Relaxed structures: CoAgCu2

One point defect at a time was put into CoAgCu2: Co-on-Cu antisite (site 1 of 2); C interstitial. The perfect cell has 32 atoms. Its lattice was held, and the atoms relaxed.

CoAgCu2 (Pmm2), spin-polarized, relaxed in PBEsol:
{"group": "Pmm2", "cell": {"a": 2.585, "b": 4.272, "c": 4.548}, "sites": [["Ag", "1b", 0, 0.5, 0.3346], ["Co", "1a", 0, 0, 0.6811], ["Cu", "1c", 0.5, 0, 0.1541], ["Cu", "1d", 0.5, 0.5, 0.8302]]}

A neutral Co-on-Cu antisite (site 1 of 2) in CoAgCu2 (Pmm2), 32-atom cell, spin-polarized, relaxed in PBEsol:
{"group": "Imm2", "cell": {"a": 8.543, "b": 10.339, "c": 9.096}, "sites": [["Ag", "8e", 0.2475, 0.125, 0.1686], ["Ag", "8e", 0.2486, 0.3751, 0.1668], ["Co", "2a", 0, 0, 0.5703], ["Co", "4d", 0, 0.1207, 0.8341], ["Co", "4d", 0, 0.1246, 0.3488], ["Co", "4d", 0, 0.3737, 0.342], ["Co", "4d", 0, 0.376, 0.8386], ["Cu", "2a", 0, 0, 0.0747], ["Cu", "2b", 0, 0.5, 0.0768], ["Cu", "2b", 0, 0.5, 0.5779], ["Cu", "4c", 0.2482, 0.5, 0.916], ["Cu", "4c", 0.2486, 0.5, 0.4157], ["Cu", "4d", 0, 0.2497, 0.0733], ["Cu", "4d", 0, 0.2512, 0.5804], ["Cu", "8e", 0.2487, 0.2488, 0.9152]]}

A neutral C interstitial in CoAgCu2 (Pmm2), 32-atom cell, spin-polarized, relaxed in PBEsol:
33
Lattice="5.1696 4.2716 4.5482 -5.1696 4.2716 -4.5482 -5.1696 4.2716 4.5482" pbc="T T T"
C -3.877 4.302 -3.344
Ag -2.581 2.158 -1.486
Ag -7.752 6.416 -1.491
Ag -5.174 6.448 -1.486
Ag -2.581 6.448 -1.486
Cu -3.877 4.303 -0.699
Cu -1.273 4.303 -0.625
Cu -1.324 2.199 0.801
Cu -6.43 6.407 0.801
Cu -3.877 6.409 0.793
Cu -1.324 6.407 0.801
Co -5.147 4.303 1.487
Co -2.607 4.303 1.487
Co 0.021 4.303 1.491
Co -5.028 8.575 1.453
Co -2.726 8.575 1.453
Co -7.387 8.575 1.58
Co -0.368 8.575 1.58
Ag -0.004 6.429 3.062
Ag -5.172 6.462 3.058
Ag -2.582 6.462 3.058
Ag -5.172 10.687 3.058
Cu -3.877 4.303 3.782
Cu 1.292 4.303 3.822
Cu -1.257 4.303 3.856
Cu 3.842 4.303 3.856
Cu -3.877 8.575 3.91
Cu -1.312 8.575 3.923
Cu -1.261 6.471 5.349
Cu 1.292 6.469 5.341
Cu -3.877 6.357 5.368
Cu -3.877 10.791 5.367
Co -2.606 8.575 6.039
